Relaxed structures: Hf2TiCN2

Films of Hf2TiCN2 with (001) faces were cut to different thicknesses. Each has the bulk's composition, and bare surfaces. Indices refer to the conventional cell of the ordered crystal (I4/mmm). The in-plane lattice was held at the bulk's, and all atoms relaxed.

Hf2TiCN2 (I4/mmm), relaxed in PBE:
{"group": "I4/mmm", "cell": {"a": 3.158, "c": 13.714}, "sites": [["C", "2b", 0, 0, 0.5], ["Hf", "4e", 0, 0, 0.3402], ["N", "4e", 0, 0, 0.1671], ["Ti", "2a", 0, 0, 0]]}

The (001) surface of Hf2TiCN2 (I4/mmm), 6.9 Å film, relaxed in PBE:
6
Lattice="3.1575 0 0 0 3.1575 0 0 0 17.5841" pbc="T T F"
N 1.579 1.579 6.481
Hf 0 0 6.661
C 0 0 8.792
Ti 1.579 1.579 8.792
Hf 0 0 10.923
N 1.579 1.579 11.103

The (001) surface of Hf2TiCN2 (I4/mmm), 13.7 Å film, relaxed in PBE:
12
Lattice="3.1575 0 0 0 3.1575 0 0 0 24.4417" pbc="T T F"
N 1.579 1.579 6.501
Hf 0 0 6.667
C 0 0 8.791
Ti 1.579 1.579 8.835
Hf 0 0 10.994
N 1.579 1.579 11.091
N 0 0 13.35
Hf 1.579 1.579 13.447
Ti 0 0 15.607
C 1.579 1.579 15.651
Hf 1.579 1.579 17.774
N 0 0 17.941

The (001) surface of Hf2TiCN2 (I4/mmm), 20.6 Å film, relaxed in PBE:
18
Lattice="3.1575 0 0 0 3.1575 0 0 0 31.2992" pbc="T T F"
N 1.579 1.579 6.51
Hf 0 0 6.676
C 0 0 8.796
Ti 1.579 1.579 8.849
Hf 0 0 11.002
N 1.579 1.579 11.099
N 0 0 13.367
Hf 1.579 1.579 13.453
Ti 0 0 15.65
C 1.579 1.579 15.65
Hf 1.579 1.579 17.846
N 0 0 17.933
N 1.579 1.579 20.2
Hf 0 0 20.297
C 0 0 22.503
Ti 1.579 1.579 22.451
Hf 0 0 24.624
N 1.579 1.579 24.789
